Relaxed structures: Li3Sb

In Li3Sb, every Li atom was replaced by Na or K. Each began in the structure of Li3Sb, and the atoms and the lattice relaxed within its symmetry.

Li3Sb (P63/mmc), relaxed in MS1 (VASP):
{"group": "P6_3/mmc", "cell": {"a": 4.66, "c": 8.287}, "sites": [["Li", "2b", 0, 0, 0.25], ["Li", "4f", "1/3", "2/3", 0.5868], ["Sb", "2c", "1/3", "2/3", 0.25]]}

Na3Sb (P63/mmc), relaxed in PBEsol+D3(BJ) (VASP):
{"group": "P6_3/mmc", "cell": {"a": 5.192, "c": 9.204}, "sites": [["Na", "2b", 0, 0, 0.25], ["Na", "4f", "1/3", "2/3", 0.5834], ["Sb", "2c", "1/3", "2/3", 0.25]]}

K3Sb (P63/mmc), relaxed in PBEsol+D3(BJ) (VASP):
{"group": "P6_3/mmc", "cell": {"a": 5.88, "c": 10.393}, "sites": [["K", "2b", 0, 0, 0.25], ["K", "4f", "1/3", "2/3", 0.583], ["Sb", "2c", "1/3", "2/3", 0.25]]}

K3Sb (P63/mmc), relaxed in MS1 (VASP):
{"group": "P6_3/mmc", "cell": {"a": 6.127, "c": 10.88}, "sites": [["K", "2b", 0, 0, 0.25], ["K", "4f", "1/3", "2/3", 0.5818], ["Sb", "2c", "1/3", "2/3", 0.25]]}
